In5GaN5Sb (P3m1)

In5GaN5Sb was modelled from In5GaAs5Sb (P3m1; itself made from InAs by substitution) by replacing As by N.

Method
The geometry is from PBEsol (our DFT code, 420 eV cutoff) under symmetry constraints. Values from the machine-learned potential PET-MAD-S 1.6, r2SCAN (our DFT code) and RPBE (VASP) follow a separate relaxation.

Computing times, on virtual CPUs of a shared Intel Xeon (Granite Rapids) server
Method | k-points | One run
PBEsol (our DFT code) | 10×10×2 | 1.9 min on 1 CPU
RPBE (VASP) | 10×10×2 | not given
r2SCAN (our DFT code) | 10×10×2 | 86 s on 1 CPU
HSE06 (our DFT code) | 6×6×1 | 3 min on 2 CPUs
PET-MAD-S 1.6 | n/a | under 1 s on 1 CPU
One run is the wall time to compute the 12-atom cell from scratch, at fixed geometry with those k-points, plus any analysis of its bands, orbitals and charges, which differs between methods.

An atom moved by 1.1 Å as the cell relaxed, so its bonds may not be those that it was built with. A machine-learned potential finds that this structure, once disturbed, distorts and gains at least 15 meV per atom. The density of states is a broadened average over interpolated bands, and can be 20% or more from the value at the Fermi level itself.

Structure
The crystal is trigonal (P3m1). Its primitive cell in fractional coordinates:
a, b, c = 3.432, 3.432, 20.095 Å; α, β, γ = 90°, 90°, 120°
Ga 0.6667 0.3333 0.0295
N 0.6667 0.3333 0.9335
N 0 0 0.3493
N 0.6667 0.3333 0.4945
N 0 0 0.0572
N 0.6667 0.3333 0.204
In 0 0 0.8942
In 0 0 0.4563
In 0.6667 0.3333 0.6036
In 0 0 0.1655
In 0.6667 0.3333 0.311
Sb 0 0 0.7504

Stability
At 0 K, PBEsol finds a vibration that is very soft or unstable.

Properties
Method | Formation energy (eV/atom) | Volume per atom (Å³) | Density of states within 0.4 eV of E_F (states/eV per atom) | Highest phonon at Γ (cm⁻¹)
PBEsol | 0.012 | 17.09 | 0.15 | 650
PET-MAD-S 1.6 | −0.095 | 17.55 | n/a | 664
r2SCAN | n/a | 17.60 | 0.12 | 683
RPBE | 0.192 | 18.41 | 0.15 | n/a

It has no band gap in PBEsol, and the states at the Fermi level are mainly In p and Sb p. The tight-binding model GFN1-xTB has no result, as it failed a test of convergence.